Hexagonal MgBe7 from first principles

This crystal was built from Be (P63/mmc) by replacing 12.5% of the Be by Mg in an ordered pattern.

Method
The geometry is from PBEsol (VASP, 370 eV cutoff) under symmetry constraints. Values from the machine-learned potential PET-OMAD-S follow a separate relaxation.

Computing times, on virtual CPUs of a shared server
Method | k-points | One run
PBEsol (VASP) | 10×9×9 | 37 s on 1 CPU
r2SCAN+D4 (VASP) | 10×9×9 | 2.4 min on 1 CPU
PET-OMAD-S | n/a | under 1 s on 1 CPU
One run is the wall time to compute the 8-atom cell from scratch, at fixed geometry with those k-points, plus any analysis of its bands, orbitals and charges, which differs between methods.

A machine-learned potential finds that this structure, once disturbed, distorts and gains at least 10 meV per atom. PBEsol: This metal's shear constants change too much with the k-mesh or smearing to give.

Properties
Property | Method and value
Formation energy (eV/atom) | PBEsol gives 0.256
Volume per atom (Å³) | PBEsol gives 9.57, PET-OMAD-S gives 9.60
Bulk modulus (GPa) | PBEsol gives 100, PET-OMAD-S gives 94

It has no band gap in PBEsol, and the states at the Fermi level are mainly Be p.

Stability
At 0 K, PBEsol finds no imaginary vibration at the zone centre, though PET-OMAD-S finds it unstable, with imaginary vibration in a supercell of 64 atoms (down to 51i cm⁻¹). In PBEsol it is unstable against its elements.

Structure
The crystal is hexagonal (P-6m2). Its primitive cell in fractional coordinates:
a, b, c = 3.708, 4.883, 4.883 Å; α, β, γ = 60°, 90°, 90°
Mg 0.75 0.8333 0.3333
Be 0.75 0.8196 0.8402
Be 0.75 0.3402 0.3196
Be 0.75 0.3402 0.8402
Be 0.25 0.2 0.15
Be 0.25 0.1667 0.6667
Be 0.25 0.65 0.15
Be 0.25 0.65 0.7